Magnetic moments of Rb6Co2O5 (P42/mnm)

The starting structure is that of K6Co2O5 (P42/mnm), with K replaced by Rb.

VASP relaxed the atoms and the lattice in PBE+U, with PBE PAW potentials (O, Co, Rb_sv), a 520 eV cutoff, Gaussian smearing of 0.05 eV, U = 3.32 eV on Co d and 3×3×2 k-points along the computed cell's own vectors. r2SCAN was run once at that geometry, with no U, from the same starting spins. The spins are collinear and spin–orbit coupling is left out, so no moment has an orbital part. An atom's moment is the part within a sphere round it, so the atoms' moments needn't add up to the cell's. In a test, such moments on V to Ni lay typically 0.2 to 0.4 μB from measured ordered moments. In a test, a search of spin orders like the one below ended with antiparallel spins for three in four known antiferromagnets, and with parallel ones for seven in eight ferromagnets.

Computing times, on virtual CPUs of a shared server
Method | k-points | Work | Runs | Total CPU time
PBE+U (VASP) | 3×3×2 | 1 cell of 26 atoms, relaxed | 6 | 2.5 h
r2SCAN (VASP) | 3×3×2 | 1 cell of 26 atoms, fixed geometry | 1 | 64 min
A total includes any relaxation, mostly from another method's geometry, and further runs for band edges, spin states, other properties or references, whose cells and meshes can differ.

The PBE+U formation energy is against the pure elements, each relaxed by the same method but with no U on Co. It includes the fitted corrections of Wang et al. (2021) that the Materials Project uses: −0.687 eV for each O and −1.638 eV for each Co. In a test on known compounds, such values lay typically 0.05 eV per atom from measured enthalpies, and over 0.18 in one case of ten. It doesn't show whether the crystal is stable against other compounds.

The crystal is tetragonal (P42/mnm). Its 26-atom cell in fractional coordinates:
a, b, c = 6.928, 6.928, 12.447 Å; α, β, γ = 90°, 90°, 90°
O 0 0 0.5
O 0.5 0.5 0
O 0.7819 0.7819 0.1324
O 0.7181 0.2819 0.3676
O 0.7819 0.7819 0.8676
O 0.7181 0.2819 0.6324
O 0.2181 0.2181 0.1324
O 0.2181 0.2181 0.8676
O 0.2819 0.7181 0.6324
O 0.2819 0.7181 0.3676
Co 0.2006 0.7994 0.5
Co 0.7006 0.7006 0
Co 0.7994 0.2006 0.5
Co 0.2994 0.2994 0
Rb 0.5 0.5 0.7788
Rb 0 0 0.2788
Rb 0 0 0.7212
Rb 0.5 0.5 0.2212
Rb 0.8181 0.1819 0
Rb 0.1819 0.8181 0
Rb 0.3181 0.3181 0.5
Rb 0.6819 0.6819 0.5
Rb 0.5 0 0.75
Rb 0 0.5 0.25
Rb 0 0.5 0.75
Rb 0.5 0 0.25

Spin moments in μB, in the same order of atoms:
PBE+U: 0.00 0.00 0.14 −0.14 0.14 −0.14 −0.14 −0.14 0.14 0.14 2.52 2.52 −2.52 −2.52 0.00 0.00 0.00 0.00 0.00 0.00 0.00 0.00 0.00 0.00 0.00 0.00
r2SCAN: 0.00 0.00 0.19 −0.19 0.19 −0.19 −0.19 −0.19 0.19 0.19 2.46 2.46 −2.46 −2.46 0.00 0.00 0.00 0.00 0.00 0.00 0.00 0.00 0.00 0.00 0.00 0.00

Property | Method and value
Net spin moment of the 26-atom cell | PBE+U gives 0.00 μB, r2SCAN gives 0.00 μB
Formation energy | PBE+U gives −1.368 eV/atom
Volume | PBE+U gives 22.98 Å³ per atom

In PBE+U the state given has antiparallel spins that cancel, and a gap at the computed k-points. Its spins started with sizes of 4 μB on Co. The crystal was first relaxed from a start with parallel spins, and two other patterns of signs were then tried at that geometry. The lower lay 49 meV per atom of Co below the first state, so it was relaxed in its turn and is the one given. The first had parallel spins, with a net moment of 12.00 μB for this cell. An order that wasn't tried may lie lower. The relaxation kept the symmetry of the atoms and their starting spins. Any distortions of under 0.02 Å were then averaged out.